Relaxed structures: In7NAs3Sb3

In In7NAs3Sb3, every Sb atom was replaced by P or Bi. Each began in the structure of In7NAs3Sb3, and the atoms and the lattice relaxed within its symmetry.

In7NAs3Sb3 (R3m), unstable to distortion according to a learned potential, relaxed in PBEsol (VASP):
{"group": "R3m", "cell": {"a": 4.326, "c": 75.028}, "sites": [["As", "3a", 0, 0, 0.4241], ["As", "3a", 0, 0, 0.5702], ["As", "3a", 0, 0, 0.8567], ["In", "3a", 0, 0, 0.0443], ["In", "3a", 0, 0, 0.1784], ["In", "3a", 0, 0, 0.3244], ["In", "3a", 0, 0, 0.4588], ["In", "3a", 0, 0, 0.6051], ["In", "3a", 0, 0, 0.7453], ["In", "3a", 0, 0, 0.8919], ["N", "3a", 0, 0, 0.7167], ["Sb", "3a", 0, 0, 0.0062], ["Sb", "3a", 0, 0, 0.1409], ["Sb", "3a", 0, 0, 0.2871]]}

In7NAs3P3 (R3m), relaxed in r2SCAN (VASP):
{"group": "R3m", "cell": {"a": 4.151, "c": 71.324}, "sites": [["As", "3a", 0, 0, 0.1437], ["As", "3a", 0, 0, 0.4264], ["As", "3a", 0, 0, 0.5756], ["In", "3a", 0, 0, 0.1069], ["In", "3a", 0, 0, 0.2562], ["In", "3a", 0, 0, 0.3895], ["In", "3a", 0, 0, 0.5388], ["In", "3a", 0, 0, 0.6749], ["In", "3a", 0, 0, 0.8242], ["In", "3a", 0, 0, 0.9604], ["N", "3a", 0, 0, 0.2866], ["P", "3a", 0, 0, 0.7107], ["P", "3a", 0, 0, 0.8599], ["P", "3a", 0, 0, 0.9963]]}

In7NAs3P3 (R3m), relaxed in PBEsol (VASP):
{"group": "R3m", "cell": {"a": 4.134, "c": 71.173}, "sites": [["As", "3a", 0, 0, 0.1436], ["As", "3a", 0, 0, 0.4263], ["As", "3a", 0, 0, 0.5755], ["In", "3a", 0, 0, 0.1068], ["In", "3a", 0, 0, 0.2565], ["In", "3a", 0, 0, 0.3894], ["In", "3a", 0, 0, 0.5388], ["In", "3a", 0, 0, 0.6748], ["In", "3a", 0, 0, 0.8243], ["In", "3a", 0, 0, 0.9603], ["N", "3a", 0, 0, 0.2868], ["P", "3a", 0, 0, 0.7107], ["P", "3a", 0, 0, 0.8599], ["P", "3a", 0, 0, 0.9963]]}

In7NAs3Bi3 (R3m), unstable to distortion according to a learned potential, relaxed in PBEsol (VASP):
{"group": "R3m", "cell": {"a": 4.345, "c": 77.273}, "sites": [["As", "3a", 0, 0, 0.4241], ["As", "3a", 0, 0, 0.5691], ["As", "3a", 0, 0, 0.857], ["Bi", "3a", 0, 0, 0.0075], ["Bi", "3a", 0, 0, 0.1416], ["Bi", "3a", 0, 0, 0.2865], ["In", "3a", 0, 0, 0.0461], ["In", "3a", 0, 0, 0.1792], ["In", "3a", 0, 0, 0.3239], ["In", "3a", 0, 0, 0.4576], ["In", "3a", 0, 0, 0.603], ["In", "3a", 0, 0, 0.7455], ["In", "3a", 0, 0, 0.8913], ["N", "3a", 0, 0, 0.7177]]}

In7NAs3Bi3 (R3m), held on the lattice of In7NAs3Sb3, relaxed in r2SCAN (VASP):
{"group": "R3m", "cell": {"a": 4.35, "c": 75.245}, "sites": [["As", "3a", 0, 0, 0.4239], ["As", "3a", 0, 0, 0.569], ["As", "3a", 0, 0, 0.8567], ["Bi", "3a", 0, 0, 0.0073], ["Bi", "3a", 0, 0, 0.1413], ["Bi", "3a", 0, 0, 0.2865], ["In", "3a", 0, 0, 0.0459], ["In", "3a", 0, 0, 0.1792], ["In", "3a", 0, 0, 0.3242], ["In", "3a", 0, 0, 0.4581], ["In", "3a", 0, 0, 0.6034], ["In", "3a", 0, 0, 0.7458], ["In", "3a", 0, 0, 0.8915], ["N", "3a", 0, 0, 0.7173]]}

In7NAs3Bi3 (R3m), held on the lattice of In7NAs3Sb3, relaxed in PBEsol (VASP):
{"group": "R3m", "cell": {"a": 4.326, "c": 75.024}, "sites": [["As", "3a", 0, 0, 0.4238], ["As", "3a", 0, 0, 0.5689], ["As", "3a", 0, 0, 0.8567], ["Bi", "3a", 0, 0, 0.0075], ["Bi", "3a", 0, 0, 0.1415], ["Bi", "3a", 0, 0, 0.2866], ["In", "3a", 0, 0, 0.0462], ["In", "3a", 0, 0, 0.1794], ["In", "3a", 0, 0, 0.3242], ["In", "3a", 0, 0, 0.4579], ["In", "3a", 0, 0, 0.6033], ["In", "3a", 0, 0, 0.7455], ["In", "3a", 0, 0, 0.8915], ["N", "3a", 0, 0, 0.7171]]}
